KNa2Au3As2 (R-3m)

The starting structure is a calculated one, made by putting other elements into a structure from the Materials Project or the Crystallography Open Database and relaxing it with the learned potential PET-OMat.

Structure relaxed by PBEsol in the program VASP. Relaxed separately: the hybrid HSE06 (VASP), the machine-learned potential PET-OMAD-S+D3(BJ) and r2SCAN (GPAW).

Computing times, on virtual CPUs of a shared Intel Xeon server
Method | k-points | One run
PBEsol (VASP) | 6×6×6 | not given
r2SCAN (GPAW) | 6×6×6 | 5.2 min on 8 CPUs
r2SCANh (VASP) | 3×3×3 | not given
HSE06 (VASP) | 3×3×3 | not given
PET-OMAD-S+D3(BJ) | n/a | under 1 s on 1 CPU
One run is the wall time to compute the 8-atom cell from scratch, at fixed geometry with those k-points, plus any analysis of its bands, orbitals and charges, which differs between methods. Semilocal runs correct the energies, forces and stresses of r2SCANh (VASP) and HSE06 (VASP) for a coarse k-mesh, and a single run's time leaves them out.

The HSE06 k-mesh is coarse, which can put its gap about 0.1 eV off.

{"space_group": "R-3m (No. 166, hexagonal axes)", "abc_angstrom": [5.759, 5.759, 19.551], "angles": [90, 90, 120], "sites": [["Na", "6c", 0, 0, 0.4172], ["K", "3a", 0, 0, 0], ["As", "6c", 0, 0, 0.2638], ["Au", "9d", 0, 0.5, 0.5]]}

At 0 K, PBEsol finds no imaginary vibration at the zone centre.

Property | PBEsol | HSE06 | PET-OMAD-S+D3(BJ) | r2SCAN
Band gap (eV) | 0.00 | 0.75 | n/a | 0.46
Formation energy (eV/atom) | −0.407 | −0.492 | −0.366 | n/a
Volume per atom (Å³) | 23.40 | 24.49 | 21.84 | 24.20
Bulk modulus (GPa) | 35 | n/a | 41 | 34
Harmonic-mean hole mass (m_e) | n/a | 0.23 | n/a | n/a
Shear modulus (GPa) | 15 | n/a | 18 | 14
Debye temperature from elasticity (K) | 169 | n/a | 182 | 165

It has no band gap in PBEsol.